Relaxed structures from a DFT study of interstitial As in InP (F-43m)

They can include metastable forms and reference structures, such as a clean host or a free molecule. Learned potentials proposed many of the starting structures, and made any amorphous part.

A periodic cell (AsIn64P64, charge -1), relaxed in r2SCAN+rVV10:
129
Lattice="-11.7714 0 11.7714 0 11.7714 11.7714 -11.7714 11.7714 0" pbc="T T T"
In -2.947 2.947 0.01
In -0.101 0.168 0.098
In -8.796 8.759 0.083
In -0.009 2.947 2.947
In -5.897 8.814 2.93
In -8.85 11.77 2.936
In -2.949 5.892 2.95
P -4.413 4.407 4.414
P -7.364 7.338 4.402
P -10.312 10.286 4.395
P -13.249 13.236 4.41
In -5.827 0.008 5.828
In -8.815 2.98 5.861
In -5.874 5.899 5.875
In -8.829 8.825 5.865
In -2.929 8.814 5.898
In -11.78 11.756 5.873
In -5.881 11.753 5.881
In -14.712 14.702 5.88
In -8.822 14.692 5.893
In -11.763 17.579 5.861
P -7.349 4.436 7.349
P -10.305 7.363 7.346
P -4.402 7.338 7.364
P -13.254 10.291 7.354
P -7.354 10.281 7.354
P -16.185 13.248 7.353
P -10.304 13.216 7.355
P -13.25 16.146 7.351
In -8.684 0.277 8.688
In -11.782 3.014 8.82
In -5.86 2.98 8.815
In -8.82 5.909 8.82
In -11.781 8.825 8.827
In -5.864 8.825 8.829
In -0.087 8.758 8.802
In -14.733 11.76 8.827
In -8.826 11.753 8.827
In -2.938 11.771 8.849
In -11.775 14.691 8.831
In -5.893 14.693 8.822
In -14.744 17.581 8.829
In -8.838 17.647 8.839
P -10.301 4.456 10.302
P -13.26 7.36 10.301
P -7.346 7.362 10.305
P -16.211 10.289 10.293
P -10.303 10.286 10.304
P -4.394 10.287 10.312
P -13.251 13.219 10.304
P -7.354 13.216 10.305
P -19.081 13.347 10.333
P -16.194 16.161 10.327
P -10.304 16.153 10.305
P -13.308 19.019 10.286
P -11.131 21.523 11.129
In -8.821 3.014 11.783
In -11.783 5.906 11.784
In -14.74 8.825 11.776
In -8.826 8.825 11.782
In -17.675 11.765 11.754
In -11.779 11.752 11.781
In -5.872 11.756 11.781
In -14.715 14.689 11.788
In -8.83 14.691 11.776
In -11.773 17.636 11.774
In -5.858 17.579 11.764
In -17.64 17.668 11.783
In -14.653 20.6 11.775
P -13.248 4.421 13.248
P -16.198 7.332 13.237
P -19.135 10.312 13.248
P -16.17 19.136 13.242
P -10.301 7.36 13.261
P -13.252 10.28 13.253
P -7.354 10.292 13.255
P -16.198 13.22 13.25
P -10.303 13.22 13.253
P -4.41 13.236 13.25
P -22.045 13.307 13.254
P -7.349 16.147 13.251
P -19.113 16.215 13.268
P -13.251 16.166 13.252
P -10.283 19.021 13.305
P -13.32 22.117 13.319
In -11.775 8.825 14.742
In -14.723 11.755 14.725
In -8.826 11.76 14.735
In -17.658 14.705 14.72
In -11.787 14.69 14.717
In -5.88 14.702 14.713
In -8.829 17.583 14.742
In -20.599 17.666 14.743
In -14.717 17.651 14.718
In -17.669 20.568 14.724
In -11.773 20.6 14.651
In -14.768 23.528 14.769
P -13.236 7.332 16.2
P -16.186 10.266 16.188
P -10.293 10.288 16.212
P -19.128 13.224 16.184
P -13.249 13.221 16.2
P -7.352 13.248 16.186
P -22.057 16.144 16.17
P -16.191 16.18 16.191
P -10.325 16.162 16.194
P -19.15 19.136 16.224
P -13.24 19.137 16.169
P -16.189 22.027 16.189
In -11.781 17.668 17.639
In -11.753 11.765 17.676
In -14.719 14.706 17.659
In -17.666 17.649 17.667
In -20.615 20.607 17.741
In -14.722 20.568 17.669
P -19.045 22.135 19.046
P -13.247 10.313 19.137
P -16.185 13.224 19.128
P -10.331 13.345 19.083
P -19.135 16.169 19.135
P -13.266 16.216 19.114
P -22.116 19.036 19.094
P -16.221 19.136 19.15
In -14.741 17.666 20.599
In -17.739 20.607 20.616
As -21.194 21.556 21.197
P -13.256 13.308 22.044
P -16.168 16.144 22.057
P -19.09 19.033 22.115

A periodic cell (AsIn64P64, charge +1), relaxed in r2SCAN+rVV10:
129
Lattice="-11.7714 0 11.7714 0 11.7714 11.7714 -11.7714 11.7714 0" pbc="T T T"
In -5.875 8.797 2.944
In -8.744 11.702 3.027
In -11.845 14.661 3.197
P -4.402 4.409 4.392
P -7.364 7.338 4.408
P -10.305 10.268 4.428
P -13.344 13.147 4.479
In -2.978 2.943 5.907
In -5.892 5.872 5.88
In -8.829 8.797 5.897
In -2.953 8.822 5.885
In -11.767 11.737 5.904
In -5.875 11.751 5.897
In -8.818 14.701 5.915
In -11.777 17.669 5.924
P -4.422 7.343 7.35
P -13.271 10.287 7.34
P -16.201 13.215 7.342
P -7.38 4.409 7.371
P -10.313 7.332 7.369
P -7.366 10.286 7.354
P -10.311 13.233 7.355
P -13.253 16.173 7.355
In -5.865 2.942 8.794
In -2.948 5.878 8.824
In -5.886 8.822 8.819
In -0.013 8.809 8.814
In -11.77 8.854 8.791
In -14.718 11.767 8.825
In -8.833 11.766 8.821
In -2.948 11.761 8.823
In -11.777 14.707 8.828
In -5.9 14.696 8.814
In -8.832 17.646 8.835
In -8.817 5.911 8.862
P -13.348 7.427 10.195
P -19.064 13.144 10.199
P -10.383 4.364 10.306
P -7.347 7.368 10.324
P -16.203 10.287 10.271
P -10.312 10.303 10.289
P -4.419 10.29 10.291
P -13.25 13.235 10.293
P -7.368 13.234 10.292
P -16.187 16.172 10.29
P -10.307 16.176 10.296
P -13.25 19.116 10.293
In -11.823 6.214 11.723
In -0.054 11.697 11.717
In -20.341 14.66 11.7
In -2.993 14.679 11.736
In -2.957 8.81 11.759
In -14.753 8.854 11.773
In -8.805 8.883 11.762
In -17.638 11.736 11.776
In -11.777 11.772 11.766
In -5.893 11.762 11.754
In -14.714 14.706 11.766
In -8.835 14.706 11.764
In -11.779 17.646 11.764
In -5.895 17.643 11.764
In -17.616 17.67 11.766
In -8.836 20.583 11.768
P -11.152 3.679 12.381
P -13.235 4.366 13.162
P -16.176 7.333 13.23
P -19.116 10.268 13.237
P -13.255 10.302 13.231
As -22.081 13.198 13.233
P -16.187 13.232 13.231
P -10.307 13.239 13.235
P -4.437 13.227 13.236
P -19.069 16.186 13.236
P -13.246 16.175 13.236
P -7.364 16.177 13.235
P -10.307 19.116 13.236
P -13.262 22.038 13.239
P -10.287 7.454 13.255
P -7.347 10.316 13.253
P -16.177 19.127 13.252
In -8.921 5.796 14.621
In -14.683 5.91 14.724
In -5.925 8.786 14.712
In -11.782 8.882 14.738
In -2.994 11.717 14.682
In -14.722 11.765 14.711
In -8.832 11.783 14.71
In -17.627 14.701 14.725
In -11.778 14.705 14.707
In -5.892 14.71 14.705
In -14.707 17.646 14.712
In -8.838 17.644 14.705
In -11.774 20.583 14.707
P -19.197 19.057 16.117
P -13.221 7.368 16.195
P -16.189 10.287 16.177
P -10.29 10.316 16.194
P -19.101 13.25 16.213
P -13.25 13.234 16.174
P -7.359 13.248 16.183
P -22.079 16.186 16.243
P -16.182 16.186 16.184
P -10.307 16.177 16.179
P -13.242 19.119 16.183
P -16.221 22.033 16.174
In -8.831 8.786 17.617
In -5.905 11.749 17.637
In -11.788 11.761 17.649
In -14.729 14.696 17.643
In -17.697 17.649 17.617
In -11.777 17.643 17.648
In -14.734 20.577 17.639
In -8.837 14.71 17.651
P -13.251 10.29 19.123
P -16.186 13.231 19.127
P -10.306 13.226 19.105
P -19.129 16.186 19.131
P -13.261 16.172 19.101
P -22.062 19.126 19.135
P -16.221 19.111 19.093
P -19.139 22.033 19.092
In -8.861 11.716 20.549
In -11.808 14.676 20.547
In -14.768 17.614 20.547
In -17.675 20.577 20.579
P -13.255 13.233 22.059
P -16.213 16.172 22.053
P -19.132 19.119 22.071
P -22.075 22.037 22.051

A periodic cell (AsIn64P64, charge +3), relaxed in r2SCAN+rVV10:
129
Lattice="-11.7714 0 11.7714 0 11.7714 11.7714 -11.7714 11.7714 0" pbc="T T T"
As -11.773 11.772 2.938
P -4.422 4.42 4.388
P -7.354 7.352 4.389
P -10.337 10.336 4.377
P -13.211 13.211 4.379
In -5.888 5.887 5.897
In -3.023 3.022 5.961
In -8.754 8.754 5.958
In -11.777 11.774 6.098
P -7.364 4.41 7.349
P -10.324 7.353 7.359
P -4.412 7.362 7.351
P -13.281 10.263 7.402
P -7.354 10.324 7.359
P -16.193 13.22 7.361
P -10.266 13.279 7.402
P -13.221 16.192 7.362
In -5.887 2.959 8.826
In -8.817 5.887 8.826
In -2.959 5.887 8.827
In -5.888 8.818 8.826
In -5.888 14.716 8.827
In -8.829 17.657 8.828
In -11.767 8.82 8.864
In -14.724 11.778 8.864
In -8.822 11.767 8.864
In -11.779 14.722 8.864
P -10.325 4.42 10.292
P -13.257 7.357 10.299
P -7.362 7.362 10.302
P -16.187 10.288 10.298
P -10.303 10.302 10.309
P -4.421 10.324 10.293
P -19.124 13.22 10.292
P -13.241 13.239 10.311
P -7.359 13.256 10.299
P -16.182 16.181 10.304
P -10.29 16.185 10.298
P -13.221 19.123 10.293
In -8.751 3.023 11.691
In -3.021 8.753 11.692
In -11.767 5.923 11.761
In -5.887 5.887 11.756
In -14.709 8.836 11.777
In -8.833 8.832 11.773
In -17.621 11.777 11.762
In -11.772 11.77 11.783
In -5.924 11.766 11.761
In -14.712 14.71 11.775
In -8.838 14.707 11.777
In -11.779 17.619 11.761
In -5.888 17.657 11.768
P -13.282 4.46 13.204
P -16.187 7.357 13.228
P -10.304 7.368 13.243
P -19.083 10.263 13.204
P -13.243 10.301 13.242
P -7.369 10.302 13.243
P -16.175 13.239 13.245
P -10.303 13.241 13.243
P -4.462 13.279 13.205
P -13.242 16.175 13.244
P -7.359 16.185 13.229
P -10.266 19.081 13.205
P -22.107 13.21 13.274
P -19.124 16.191 13.265
P -16.192 19.124 13.265
P -13.21 22.108 13.275
In -11.773 3.161 14.713
In -14.724 5.923 14.718
In -8.822 5.923 14.707
In -17.621 8.82 14.718
In -11.772 8.841 14.712
In -5.925 8.82 14.707
In -20.386 11.773 14.709
In -14.703 11.77 14.714
In -8.843 11.77 14.711
In -3.16 11.774 14.717
In -17.622 14.722 14.707
In -11.773 14.701 14.713
In -5.925 14.722 14.718
In -14.724 17.62 14.708
In -8.822 17.619 14.718
In -11.774 20.387 14.712
P -13.242 7.368 16.181
P -16.177 10.302 16.183
P -10.302 10.3 16.182
P -13.243 13.241 16.183
P -7.37 13.24 16.18
P -19.084 13.278 16.221
P -22.035 16.232 16.222
P -16.187 16.185 16.196
P -10.304 16.175 16.181
P -19.13 19.128 16.197
P -13.28 19.082 16.221
P -16.235 22.034 16.221
In -8.837 8.836 17.649
In -11.774 11.77 17.642
In -14.709 14.707 17.648
In -11.779 5.923 17.663
In -14.712 8.831 17.652
In -17.621 11.766 17.664
In -5.925 11.778 17.663
In -20.586 14.729 17.672
In -8.835 14.71 17.651
In -11.767 17.62 17.664
In -17.658 17.657 17.658
In -14.73 20.585 17.671
P -13.242 10.302 19.116
P -10.305 13.239 19.115
P -16.187 13.256 19.127
P -19.122 16.194 19.135
P -13.257 16.185 19.127
P -22.061 19.128 19.126
P -16.195 19.121 19.135
P -19.13 22.06 19.127
In -11.779 8.82 20.56
In -14.724 11.766 20.561
In -8.822 11.778 20.56
In -11.767 14.722 20.561
In -14.717 17.657 20.598
In -17.659 20.598 20.599
P -13.281 13.279 22.024
P -22.035 22.033 22.022
P -16.196 16.194 22.061
P -19.123 19.121 22.062
In -11.77 11.773 23.324
In -14.732 14.73 23.525
In -20.588 20.584 23.527

A periodic cell (AsIn64P64, atomic moments summing to 0.5 μB), relaxed in r2SCAN+rVV10:
129
Lattice="-11.7714 0 11.7714 0 11.7714 11.7714 -11.7714 11.7714 0" pbc="T T T"
In -2.941 0.006 2.941
In -8.819 5.946 2.943
In -2.95 5.851 2.949
In -11.77 8.854 2.939
P -4.431 4.389 4.419
P -7.343 7.378 4.425
P -10.292 10.311 4.413
P -13.242 13.245 4.411
In -11.762 5.904 5.875
In -5.886 5.882 5.884
In -14.707 8.842 5.876
In -8.821 8.84 5.886
In -2.946 8.813 5.886
In -11.772 11.777 5.881
In -5.893 11.758 5.882
In -14.717 14.705 5.89
In -11.78 17.622 5.892
P -10.284 7.348 7.341
P -10.296 13.245 7.346
P -7.358 4.407 7.351
P -4.419 7.349 7.361
P -13.234 10.299 7.353
P -7.365 10.3 7.365
P -16.189 13.229 7.356
P -13.246 16.159 7.376
In -5.884 2.938 8.823
In -14.677 5.901 8.798
In -8.823 5.884 8.827
In -17.639 8.837 8.806
In -11.762 8.802 8.8
In -5.888 8.829 8.829
In -14.707 11.768 8.825
In -8.841 11.783 8.836
In -2.94 11.758 8.831
In -11.747 14.696 8.841
In -14.714 17.653 8.828
As -7.185 13.336 10.128
P -10.325 16.28 10.243
P -10.297 4.408 10.29
P -13.229 7.349 10.285
P -7.362 7.36 10.301
P -16.178 10.293 10.294
P -10.321 10.265 10.275
P -4.421 10.299 10.304
P -19.126 13.237 10.293
P -13.235 13.237 10.316
P -16.184 16.178 10.297
P -13.252 19.149 10.283
In -8.632 15.02 11.585
In -17.618 5.915 11.737
In -14.766 8.751 11.748
In -11.946 11.577 11.738
In -8.825 2.94 11.763
In -11.772 5.875 11.764
In -5.888 5.884 11.763
In -20.584 8.842 11.753
In -8.836 8.833 11.776
In -2.942 8.839 11.761
In -17.648 11.77 11.762
In -5.891 11.78 11.78
In -14.715 14.713 11.778
In -11.772 17.715 11.76
P -9.348 12.8 12.302
P -13.242 4.404 13.236
P -10.3 7.342 13.238
P -19.117 10.302 13.237
P -22.066 13.24 13.235
P -16.177 13.235 13.242
P -4.404 13.245 13.236
P -19.124 16.179 13.236
P -13.244 16.227 13.21
P -16.171 19.119 13.222
P -10.294 19.163 13.234
P -13.243 22.082 13.233
P -16.193 7.329 13.26
P -13.355 10.163 13.275
P -7.329 10.26 13.258
P -7.294 16.287 13.271
P -10.868 12.761 13.798
In -17.647 8.832 14.71
In -11.785 8.775 14.725
In -20.592 11.775 14.707
In -14.712 11.766 14.723
In -23.539 14.708 14.708
In -17.647 14.714 14.707
In -5.895 14.698 14.691
In -20.598 17.647 14.71
In -14.707 17.676 14.702
In -17.628 20.571 14.702
In -11.846 14.838 14.784
In -8.793 11.582 14.874
P -13.259 7.314 16.201
P -16.184 10.291 16.19
P -19.118 13.241 16.179
P -13.26 13.247 16.198
P -7.376 13.239 16.172
P -22.068 16.175 16.182
P -16.165 16.188 16.163
P -10.27 16.226 16.182
P -19.118 19.121 16.167
P -13.234 19.143 16.174
P -16.184 22.071 16.174
P -10.332 10.169 16.287
In -11.783 11.766 17.649
In -5.887 11.768 17.644
In -14.693 14.718 17.631
In -17.633 17.672 17.616
In -20.584 14.714 17.652
In -8.837 14.713 17.653
In -20.581 20.525 17.702
P -16.109 13.207 19.049
P -13.248 10.291 19.123
P -10.302 13.235 19.114
P -19.103 16.216 19.081
P -13.224 16.187 19.103
P -22.088 19.1 19.132
P -16.171 19.132 19.109
P -19.126 22.064 19.116
In -17.479 14.796 20.418
In -11.767 8.832 20.586
In -8.824 11.77 20.585
In -11.767 14.713 20.585
In -20.57 17.683 20.561
P -16.141 16.216 22.042
P -13.238 13.241 22.057
P -19.112 19.141 22.052
P -22.068 22.073 22.057
In -11.766 11.775 23.532
In -14.712 14.714 23.523

A periodic cell (AsIn64P64, charge +2, atomic moments summing to 0.5 μB), relaxed in r2SCAN+rVV10:
129
Lattice="-11.7714 0 11.7714 0 11.7714 11.7714 -11.7714 11.7714 0" pbc="T T T"
In -8.831 8.834 0.003
In -11.767 11.766 0.003
In -2.957 5.87 2.946
In -8.835 11.765 2.935
In -8.833 5.927 2.966
In -14.67 11.764 2.967
P -4.434 4.391 4.401
P -7.343 7.362 4.422
P -10.303 10.294 4.407
P -13.234 13.256 4.421
In -2.956 2.938 5.88
In -8.835 2.952 5.933
In -5.89 5.867 5.879
In -0.011 5.872 5.882
In -8.845 8.81 5.867
In -2.958 8.816 5.882
In -17.642 11.763 5.933
In -11.787 11.754 5.868
P -10.307 7.342 7.347
P -4.421 7.338 7.346
P -13.255 10.293 7.347
P -7.355 10.273 7.324
P -10.322 13.245 7.323
P -13.259 16.178 7.348
P -7.352 4.416 7.372
P -16.181 13.248 7.373
In -8.906 11.693 8.722
In -14.701 5.898 8.814
In -8.847 5.871 8.824
In -2.956 5.871 8.821
In -17.656 8.825 8.833
In -11.799 8.8 8.801
In -5.912 8.793 8.799
In -20.602 11.767 8.843
In -14.726 11.753 8.824
In -17.664 14.707 8.842
In -11.803 14.687 8.797
In -11.771 20.602 8.834
P -4.356 10.219 10.237
P -10.377 16.241 10.237
P -10.307 4.405 10.301
P -7.358 7.333 10.289
P -13.249 7.351 10.301
P -16.192 10.293 10.303
P -10.331 10.269 10.281
P -19.133 13.237 10.305
P -13.266 13.245 10.29
As -7.364 13.229 10.278
P -16.19 16.182 10.303
P -13.25 19.116 10.279
In -8.876 8.75 11.731
In -11.856 11.72 11.728
In -8.836 2.933 11.769
In -14.678 2.951 11.77
In -17.645 5.923 11.77
In -11.783 5.871 11.762
In -14.728 8.817 11.763
In -5.625 11.713 11.77
In -17.666 11.763 11.769
In -14.735 14.705 11.771
In -8.872 14.985 11.767
In -17.668 17.637 11.771
In -11.797 17.688 11.78
In -14.68 20.568 11.779
P -8.485 12.136 12.164
P -10.317 7.333 13.249
P -19.132 10.296 13.243
P -7.414 10.327 13.215
P -22.075 13.238 13.242
P -16.197 13.236 13.24
P -10.273 13.18 13.212
P -19.137 16.176 13.24
P -13.242 16.173 13.228
P -16.199 19.128 13.229
P -10.302 19.129 13.24
P -13.24 22.064 13.24
P -13.239 4.417 13.254
P -16.181 7.361 13.256
P -13.269 10.283 13.253
P -4.362 13.256 13.275
P -7.333 16.237 13.28
In -17.659 8.836 14.712
In -11.81 8.79 14.697
In -14.738 11.766 14.709
In -23.535 14.712 14.711
In -17.667 14.707 14.705
In -5.9 14.691 14.704
In -20.607 17.638 14.708
In -14.721 17.651 14.714
In -11.773 20.596 14.714
In -11.796 14.771 14.773
In -17.608 20.58 14.768
In -8.868 11.732 14.994
P -13.262 7.338 16.192
P -16.189 10.298 16.19
P -19.135 13.237 16.176
P -13.234 13.219 16.172
P -7.336 13.261 16.241
P -22.074 16.185 16.188
P -16.194 16.177 16.175
P -10.273 16.192 16.201
P -19.153 19.138 16.173
P -13.249 19.121 16.175
P -16.178 22.095 16.198
P -10.381 10.219 16.257
In -17.671 11.769 17.638
In -20.602 14.705 17.636
In -14.704 14.717 17.635
In -17.653 17.671 17.633
In -11.798 11.774 17.701
In -11.786 17.653 17.654
In -20.597 20.574 17.7
In -14.717 20.586 17.654
P -13.257 10.279 19.13
P -16.176 13.226 19.109
P -10.305 13.234 19.142
P -19.146 16.201 19.107
P -13.246 16.174 19.125
P -22.093 19.115 19.131
P -16.195 19.125 19.124
P -19.134 22.065 19.141
In -17.53 14.847 20.498
In -14.691 11.776 20.588
In -11.776 14.712 20.605
In -20.594 17.685 20.588
P -13.242 13.234 22.074
P -16.156 16.215 22.098
P -19.134 19.131 22.074
P -22.075 22.066 22.075

A periodic cell (AsIn27P27, charge +1), relaxed in r2SCAN+rVV10:
55
Lattice="-8.8286 0 8.8286 0 8.8286 8.8286 -8.8286 8.8286 0" pbc="T T T"
In -0.073 2.952 2.913
In -2.989 5.864 2.957
In -5.994 8.877 2.965
P -4.454 4.402 4.426
P -7.387 7.342 4.421
P -10.357 10.3 4.389
In -0.085 5.866 5.85
In -8.843 8.871 5.822
In -5.975 11.768 5.83
In -2.971 2.957 5.873
In -5.913 5.877 5.895
In -2.988 8.815 5.88
In -14.634 8.707 5.984
P -10.304 7.328 7.339
P -7.384 10.286 7.348
P -7.385 4.405 7.352
P -4.443 7.341 7.356
P -13.284 10.351 7.358
P -10.332 13.225 7.363
As -12.491 6.535 8.16
In -5.941 2.962 8.838
In -8.852 5.862 8.825
In -2.976 5.876 8.824
In -5.921 8.809 8.817
In -0.081 8.838 8.833
In -2.973 11.723 8.838
In -8.857 11.763 8.809
In -11.752 9.099 8.885
In -6.231 14.683 8.865
P -10.36 4.411 10.28
P -13.296 7.332 10.33
P -7.393 7.342 10.282
P -16.254 10.307 10.28
P -4.453 10.264 10.292
P -13.264 13.221 10.298
P -10.326 16.154 10.301
P -10.224 10.325 10.4
P -7.42 13.129 10.39
In -5.937 5.864 11.731
In -2.97 8.819 11.739
In -8.789 8.784 11.835
In -5.875 11.695 11.828
In -11.814 11.761 11.769
In -8.85 14.708 11.765
P -10.356 7.353 13.227
P -13.283 10.292 13.24
P -10.215 13.117 13.198
P -16.252 13.251 13.211
P -13.273 16.155 13.173
P -7.291 10.2 13.321
In -11.722 14.649 14.425
In -8.782 11.684 14.747
P -10.347 10.281 16.171
P -13.257 13.197 16.199
P -16.313 16.186 16.161

A periodic cell (AsIn27P27, charge +1), relaxed in r2SCAN+rVV10:
55
Lattice="-8.8286 0 8.8286 0 8.8286 8.8286 -8.8286 8.8286 0" pbc="T T T"
In -5.897 5.891 0.01
In -2.913 2.851 0.102
In -5.805 2.848 2.996
In -2.955 5.901 2.954
In -11.614 8.644 3.122
P -4.43 4.433 4.414
P -7.38 7.342 4.401
P -10.306 10.376 4.432
As -9.585 6.598 5.148
In -2.986 2.982 5.896
In -5.909 5.89 5.88
In -0.023 5.888 5.889
In -2.97 8.835 5.875
In -5.904 11.771 5.875
In -8.772 9.133 5.977
P -7.403 4.437 7.334
P -4.444 7.368 7.337
P -13.299 10.326 7.336
P -10.346 7.343 7.359
P -10.306 13.231 7.364
P -7.249 10.339 7.492
In -5.944 2.974 8.795
In -8.859 5.89 8.826
In -2.99 5.879 8.777
In -11.863 8.885 8.838
In -8.864 11.769 8.842
In -5.811 8.796 8.931
P -10.306 16.164 10.207
P -10.323 4.432 10.308
P -13.261 7.362 10.307
P -7.408 7.369 10.295
P -16.233 10.324 10.266
P -10.341 10.308 10.305
P -7.24 13.105 10.267
P -13.305 13.276 10.264
P -4.293 10.167 10.442
In -8.751 14.651 11.447
In -5.963 5.884 11.748
In -14.731 8.884 11.705
In -11.858 11.797 11.717
In -8.84 2.982 11.753
In -8.867 8.839 11.774
P -13.268 10.303 13.23
P -7.397 10.298 13.242
P -10.315 7.359 13.253
P -16.205 13.234 13.261
P -10.312 13.237 13.258
P -13.356 16.165 13.259
In -5.953 8.849 14.724
In -8.849 11.765 14.721
In -12.115 14.643 14.807
P -10.328 10.294 16.17
P -16.197 16.162 16.194
P -13.301 13.105 16.323
In -8.84 8.846 17.608

A periodic cell (AsIn27P27, charge +1), relaxed in r2SCAN+rVV10:
55
Lattice="-8.8286 0 8.8286 0 8.8286 8.8286 -8.8286 8.8286 0" pbc="T T T"
In -2.955 0.05 2.917
In -5.891 2.968 2.94
In -0.058 2.956 2.911
In -2.973 5.907 2.934
P -4.429 4.431 4.406
P -7.373 7.38 4.392
P -10.316 10.308 4.413
In -5.924 0.052 5.88
In -2.962 2.963 5.87
In -5.901 5.912 5.857
In -0.052 5.917 5.878
In -11.734 6.197 5.938
In -8.849 8.843 5.862
In -2.942 8.825 5.884
In -6.203 11.728 5.953
P -7.374 4.438 7.323
P -4.434 7.367 7.334
P -13.249 10.308 7.343
P -10.313 13.244 7.347
P -10.212 7.404 7.455
P -7.416 10.197 7.459
In -5.924 2.955 8.768
In -2.949 5.923 8.779
In -11.802 8.847 8.821
In -8.838 11.804 8.816
In -2.954 11.776 8.83
In -5.963 14.779 8.83
In -8.77 5.864 8.89
In -5.867 8.765 8.895
P -10.201 10.205 10.242
P -13.251 13.245 10.201
P -10.335 4.436 10.288
P -13.268 7.373 10.289
P -16.226 10.339 10.262
P -4.436 10.319 10.293
P -7.365 13.26 10.295
P -10.333 16.225 10.263
P -7.273 7.264 10.387
In -11.694 11.751 11.453
In -14.78 8.856 11.707
In -8.826 14.789 11.692
In -8.766 8.767 11.789
In -14.602 14.593 11.882
P -10.32 7.363 13.223
P -13.235 10.275 13.244
P -7.368 10.321 13.222
P -16.278 13.242 13.239
P -10.279 13.243 13.218
P -13.263 16.269 13.234
As -12.485 12.469 14.002
In -8.832 11.778 14.701
P -10.328 10.326 16.158
P -13.274 13.229 16.207
P -16.225 16.216 16.156
In -8.866 8.867 17.617

A periodic cell (AsIn64P64, charge +3), relaxed in r2SCAN+rVV10:
129
Lattice="-11.7714 0 11.7714 0 11.7714 11.7714 -11.7714 11.7714 0" pbc="T T T"
In -8.834 8.833 0.005
In -11.765 11.765 0.004
In -11.77 8.829 2.94
In -5.893 8.829 2.942
In -8.833 11.764 2.936
In -11.77 14.705 2.94
In -5.882 2.953 2.955
In -8.838 5.917 2.96
In -2.949 5.881 2.952
In -14.68 11.765 2.958
P -4.417 4.413 4.423
P -7.347 7.349 4.419
P -10.304 10.295 4.41
P -13.249 13.253 4.42
In -8.836 8.812 5.849
In -2.95 2.945 5.891
In -8.844 2.951 5.925
In -5.886 5.882 5.892
In -0.01 5.881 5.891
In -2.949 8.82 5.891
In -17.654 11.762 5.926
In -11.788 11.764 5.851
P -7.33 10.255 7.308
P -10.346 13.272 7.31
P -7.351 4.409 7.361
P -4.418 7.35 7.359
P -10.282 7.357 7.364
P -13.243 10.318 7.364
P -16.191 13.249 7.362
P -13.253 16.184 7.359
In -8.851 11.751 8.607
In -8.842 5.843 8.822
In -14.7 5.899 8.819
In -2.95 5.882 8.827
In -17.665 8.827 8.836
In -11.82 8.776 8.785
In -5.881 8.82 8.82
In -20.607 11.765 8.845
In -14.755 11.761 8.823
In -17.67 14.704 8.839
In -11.785 14.723 8.821
In -11.771 20.601 8.835
P -10.303 4.398 10.307
P -7.322 7.299 10.263
P -13.237 7.363 10.331
P -16.2 10.295 10.305
P -4.366 10.253 10.27
P -19.134 13.235 10.305
As -7.391 13.194 10.337
P -13.296 13.276 10.266
P -16.19 16.18 10.292
P -10.345 16.229 10.273
P -13.248 19.121 10.289
P -10.212 10.372 10.415
In -14.685 2.945 11.768
In -11.788 5.841 11.771
In -17.658 5.913 11.77
In -8.837 8.582 11.772
In -14.76 8.815 11.774
P -8.848 11.727 11.8
In -17.674 11.765 11.777
In -12.002 11.771 11.78
In -5.658 11.754 11.788
In -20.606 14.694 11.776
In -14.753 14.722 11.784
In -8.855 14.923 11.796
In -17.654 17.614 11.781
In -11.79 17.688 11.779
In -14.679 20.585 11.777
P -7.473 10.379 13.149
P -19.133 10.291 13.248
P -10.226 13.128 13.17
P -22.077 13.235 13.248
P -16.199 13.235 13.245
P -19.136 16.169 13.245
P -13.246 16.18 13.23
P -16.195 19.129 13.22
P -10.304 19.128 13.246
P -13.24 22.067 13.246
P -13.251 4.408 13.259
P -16.192 7.346 13.258
P -10.346 7.299 13.287
P -13.301 10.259 13.285
P -4.367 13.273 13.29
P -7.332 16.229 13.286
In -11.792 8.816 14.731
In -14.759 11.772 14.732
In -17.666 14.704 14.713
In -20.601 17.612 14.728
In -14.721 17.657 14.726
In -11.821 14.755 14.763
In -17.613 20.546 14.764
In -8.843 11.775 14.948
P -13.253 7.347 16.196
P -16.192 10.284 16.195
P -10.344 10.258 16.242
P -19.135 13.235 16.18
P -13.239 13.219 16.18
P -7.325 13.277 16.239
P -22.087 16.179 16.194
P -16.193 16.179 16.18
P -10.289 16.18 16.188
P -19.162 19.135 16.178
P -13.245 19.129 16.185
P -16.195 22.093 16.184
In -17.656 11.774 17.627
In -20.597 14.715 17.627
In -14.703 14.726 17.644
In -17.649 17.671 17.641
In -11.791 11.773 17.7
In -11.787 17.656 17.662
In -20.604 20.587 17.702
In -14.718 20.589 17.658
P -13.252 10.284 19.134
P -16.171 13.222 19.112
P -10.303 13.234 19.142
P -19.152 16.2 19.112
P -13.239 16.179 19.136
P -22.087 19.118 19.134
P -16.19 19.13 19.132
P -19.135 22.067 19.143
In -17.539 14.831 20.481
In -14.685 11.775 20.597
In -11.772 14.704 20.608
In -20.599 17.684 20.6
P -13.238 13.235 22.078
P -16.17 16.2 22.094
P -19.135 19.131 22.077
P -22.077 22.063 22.077
